Monoclinic Zr5Ti3Cd4Au4 from first principles

This crystal was built from TiAu (P4/nmm) by making a 4 + 4 superlattice of Au and Cd (100) planes, then replacing 62.5% of the Ti by Zr in an ordered pattern.

Method
Structure relaxed by r2SCAN in the program VASP. Also run on that structure: BEEF-vdW (VASP). Relaxed separately: PBEsol (GPAW) and the machine-learned potential PET-OMat-S.

Computing times, on virtual CPUs of a shared Intel Xeon server
Method | k-points | One run
r2SCAN (VASP) | 10×5×2 | not given
r2SCAN (GPAW) | 10×5×2 | 35 min on 8 CPUs
PBEsol (GPAW) | 10×5×2 | 4.5 min on 8 CPUs
BEEF-vdW (VASP) | 10×5×2 | not given
PET-OMat-S | n/a | under 1 s on 1 CPU
One run is the wall time to compute the 16-atom cell from scratch, at fixed geometry with those k-points, plus any analysis of its bands, orbitals and charges, which differs between methods.

BEEF-vdW is a GGA with nonlocal correlation for dispersion forces, fitted with surface chemistry in mind. The density of states is a broadened average over interpolated bands, and can be 20% or more from the value at the Fermi level itself.

Structure
The crystal is monoclinic (Pm). Its primitive cell in extended XYZ format, in Å:
16
Lattice="3.3922 0 0 0 6.4296 0.0074 0 0.0149 14.4899" pbc="T T T"
Zr 0 5.618 1.596
Zr 0 5.467 12.645
Zr 1.696 0.779 3.641
Zr 1.696 0.77 7.438
Zr 1.696 0.983 10.857
Ti 0 5.684 5.524
Ti 0 5.494 9.279
Ti 1.696 0.932 14.249
Cd 0 2.388 1.696
Cd 0 2.446 5.533
Cd 1.696 4.059 3.675
Cd 1.696 4.083 7.325
Au 0 2.444 9.033
Au 0 2.395 12.693
Au 1.696 3.999 14.456
Au 1.696 4.032 10.827

Properties
Property | r2SCAN | PBEsol | PET-OMat-S | BEEF-vdW
Formation energy (eV/atom) | −0.292 | −0.292 | −0.271 | n/a
Volume per atom (Å³) | 19.75 | 19.12 | 20.05 | n/a
Bulk modulus (GPa) | n/a | n/a | 99 | n/a
Density of states within 0.4 eV of E_F (states/eV per atom) | 0.65 | 0.72 | n/a | 0.76

It has no band gap in r2SCAN, and the states at the Fermi level are mainly Ti d and Zr d.

Stability
At 0 K, PET-OMat-S finds no imaginary vibration in a supercell of 32 atoms. Its r2SCAN energy of mixing from Ti2CdAu and Zr2CdAu in the P21/m structure is +9 meV/atom.